Relaxed structures: Y2Pd4Ga3Ge

One point defect at a time was put into Y2Pd4Ga3Ge: Pd-on-Ga antisite (4-fold site); Pd vacancy (site 3 of 3). The perfect cell has 30 atoms. Its lattice was held, and the atoms relaxed.

A neutral Pd-on-Ga antisite (4-fold site) in Y2Pd4Ga3Ge (P-4m2), 30-atom cell, relaxed in r2SCAN:
{"group": "C222", "cell": {"a": 5.881, "b": 17.642, "c": 10.568}, "sites": [["Ga", "4h", 0, 0.1652, 0.5], ["Ga", "4k", 0.25, 0.25, 0.8592], ["Ga", "8l", 0.2498, 0.4146, 0.126], ["Ge", "2d", 0, 0, 0.5], ["Ge", "4h", 0, 0.3451, 0.5], ["Pd", "2a", 0, 0, 0], ["Pd", "2b", 0, 0.5, 0], ["Pd", "2c", 0, 0.5, 0.5], ["Pd", "4g", 0, 0.1695, 0], ["Pd", "4g", 0, 0.3296, 0], ["Pd", "4k", 0.25, 0.25, 0.6252], ["Pd", "8l", 0.2265, 0.0848, 0.3524], ["Y", "4k", 0.25, 0.25, 0.2638], ["Y", "8l", 0.2398, 0.4176, 0.7405]]}

A neutral Pd-on-Ga antisite (4-fold site) in Y2Pd4Ga3Ge (P-4m2), 30-atom cell, relaxed in PBEsol:
{"group": "C222", "cell": {"a": 5.819, "b": 17.458, "c": 10.569}, "sites": [["Ga", "4h", 0, 0.1652, 0.5], ["Ga", "4k", 0.25, 0.25, 0.8581], ["Ga", "8l", 0.2498, 0.0853, 0.1276], ["Ge", "2d", 0, 0, 0.5], ["Ge", "4h", 0, 0.3452, 0.5], ["Pd", "2a", 0, 0, 0], ["Pd", "2b", 0, 0.5, 0], ["Pd", "2c", 0, 0.5, 0.5], ["Pd", "4g", 0, 0.1696, 0], ["Pd", "4g", 0, 0.3299, 0], ["Pd", "4k", 0.25, 0.25, 0.6257], ["Pd", "8l", 0.2265, 0.0845, 0.3527], ["Y", "4k", 0.25, 0.25, 0.263], ["Y", "8l", 0.2393, 0.4177, 0.7413]]}

A neutral Pd vacancy (site 3 of 3) in Y2Pd4Ga3Ge (P-4m2), 30-atom cell, relaxed in r2SCAN:
29
Lattice="-4.1582 4.1582 0 -8.3164 -4.1582 0 0 0 10.5683" pbc="T T T"
Ga -10.395 0 1.428
Ga -6.242 -0.003 1.405
Ga -2.074 0.003 1.405
Y -8.316 -2.079 2.678
Y -8.314 2.073 2.769
Y -4.161 2.085 2.769
Pd -6.258 -0.052 3.866
Pd -10.395 0 3.924
Pd -2.059 0.052 3.866
Ge -4.158 0 5.27
Ga -6.237 2.079 5.275
Ge -8.329 -3.98 5.397
Ge -8.304 -0.178 5.397
Ga -10.115 -2.083 5.467
Ga -6.518 -2.075 5.467
Pd -8.417 2.024 6.616
Pd -4.058 2.135 6.616
Y -10.395 0 7.846
Y -6.235 0.027 7.786
Y -2.081 -0.027 7.786
Ga -8.316 -2.079 9.08
Ga -4.15 -2.063 9.101
Ga -4.166 2.063 9.101
Pd -10.393 -2.076 10.531
Pd -6.24 -2.082 10.531
Pd -12.469 0.002 10.519
Pd -8.322 -0.002 10.519
Pd -4.158 0 10.547
Pd -6.237 2.079 10.547

A neutral Pd vacancy (site 3 of 3) in Y2Pd4Ga3Ge (P-4m2), 30-atom cell, relaxed in PBEsol:
29
Lattice="-4.1149 4.1149 0 -8.2299 -4.1149 0 0 0 10.5685" pbc="T T T"
Ga -10.287 0 1.441
Ga -6.185 -0.01 1.419
Ga -2.044 0.01 1.419
Y -8.23 -2.057 2.679
Y -8.222 2.055 2.749
Y -4.123 2.06 2.749
Pd -6.201 -0.06 3.867
Pd -10.287 0 3.925
Pd -2.029 0.06 3.867
Ge -4.115 0 5.266
Ga -6.172 2.057 5.269
Ge -8.238 -3.951 5.408
Ge -8.222 -0.164 5.408
Ga -10.023 -2.059 5.48
Ga -6.436 -2.056 5.48
Pd -8.318 2.011 6.634
Pd -4.027 2.104 6.634
Y -6.165 0.034 7.799
Y -2.065 -0.034 7.799
Y -10.287 0 7.857
Ga -8.23 -2.057 8.997
Ga -4.11 -2.043 9.099
Ga -4.12 2.043 9.099
Pd -8.222 -4.099 10.509
Pd -10.269 -2.051 10.519
Pd -6.19 -2.064 10.519
Pd -8.238 -0.016 10.509
Pd -4.115 0 10.559
Pd -6.172 2.057 10.555
